Relaxed structures: NaYCo4O8

In NaYCo4O8, every Y atom was replaced by La or Lu. Each began in the structure of NaYCo4O8, and the atoms and the lattice relaxed within its symmetry.

NaLaCo4O8 (F-43m), relaxed in PBEsol (VASP):
{"group": "F-43m", "cell": {"a": 8.432}, "sites": [["Co", "16e", 0.1228, 0.1228, 0.3772], ["La", "4a", 0, 0, 0], ["Na", "4d", 0.25, 0.25, 0.75], ["O", "16e", 0.1025, 0.1025, 0.6025], ["O", "16e", 0.1497, 0.1497, 0.1497]]}

NaLuCo4O8 (F-43m), relaxed in PBEsol (VASP):
{"group": "F-43m", "cell": {"a": 8.3}, "sites": [["Co", "16e", 0.1223, 0.1223, 0.6223], ["Lu", "4a", 0, 0, 0], ["Na", "4c", 0.25, 0.25, 0.25], ["O", "16e", 0.1033, 0.1033, 0.3967], ["O", "16e", 0.144, 0.144, 0.856]]}
